Computed properties of HfNbGaC (P-6m2)

This crystal was modelled from TiNbGaC (P-6m2) by replacing Ti by Hf.

Structure relaxed by r2SCAN in our DFT code. Relaxed separately: the hybrid HSE06 (our DFT code), PBEsol (our DFT code) and the machine-learned potential PET-OMat-S.

Computing times, on virtual CPUs of a shared AMD EPYC server
Method | k-points | One run
r2SCAN (our DFT code) | 14×14×3 | 90 s on 1 CPU
PBEsol (our DFT code) | 14×14×3 | 54 s on 1 CPU
r2SCAN (our DFT code, second run) | 14×14×3 | 2.4 min on 2 CPUs
TM (VASP) | 14×14×3 | not given
HSE06 (our DFT code) | 11×11×3 | 2.2 min on 8 CPUs
HSEsol (our DFT code) | 11×11×3 | 72 s on 6 CPUs
PET-OMat-S | n/a | under 1 s on 1 CPU
PBEsol+DMFT (w2dynamics) | 16×16×4 | not given
One run is the wall time to compute the 8-atom cell from scratch, at fixed geometry with those k-points, plus any analysis of its bands, orbitals and charges, which differs between methods. DMFT's k-points and times are for primitive cells, which can have fewer atoms, and one run covers its bands and all the iterations of its loop.

The formation energy's elemental references include diamond-cubic C. HSE06 tends to make a metal's bands too wide and its moments too large, so a GGA is often nearer to measurement. The density of states is a broadened average over interpolated bands, and can be 20% or more from the value at the Fermi level itself.

The crystal is hexagonal (P-6m2). Its primitive cell in POSCAR format:
HfNbGaC
1.0
3.1913 0 0
-1.5957 2.7637 0
0 0 13.7789
C Hf Ga Nb
2 2 2 2
Direct
0.6667 0.3333 0.2452
0.6667 0.3333 0.7548
0 0 0.3375
0 0 0.6625
0 0 0
0.3333 0.6667 0.5
0.3333 0.6667 0.1558
0.3333 0.6667 0.8442

Property | Method and value
Formation energy (eV/atom) | r2SCAN gives −0.765, HSE06 gives −0.779, PBEsol gives −0.727, PET-OMat-S gives −0.677
Volume per atom (Å³) | r2SCAN gives 15.19, HSE06 gives 15.16, PBEsol gives 14.91, PET-OMat-S gives 15.51
Bulk modulus (GPa) | r2SCAN gives 172, HSE06 gives 173, PBEsol gives 174, PET-OMat-S gives 152
Density of states at E_F (states/eV per atom) | r2SCAN gives 0.28, HSE06 gives 0.24, PBEsol gives 0.30
Shear modulus (GPa) | r2SCAN gives 111, HSE06 gives 113, PBEsol gives 108, PET-OMat-S gives 101
Debye temperature from elasticity (K) | r2SCAN gives 451, HSE06 gives 456, PBEsol gives 445, PET-OMat-S gives 432

It has no band gap in r2SCAN, and the states at the Fermi level are mainly Nb d and Hf d. It has none in HSE06 or HSEsol either. Dynamical mean-field theory (PBEsol+DMFT in w2dynamics; U = 3 eV and J = 0.48 eV on Nb d) describes the paramagnet at 600 K. Such results depend on U and J. The paramagnet is a Fermi liquid. It has a mass enhancement of 1.0 and no large unscreened d moment.

At 0 K, PBEsol finds no imaginary vibration at the zone centre.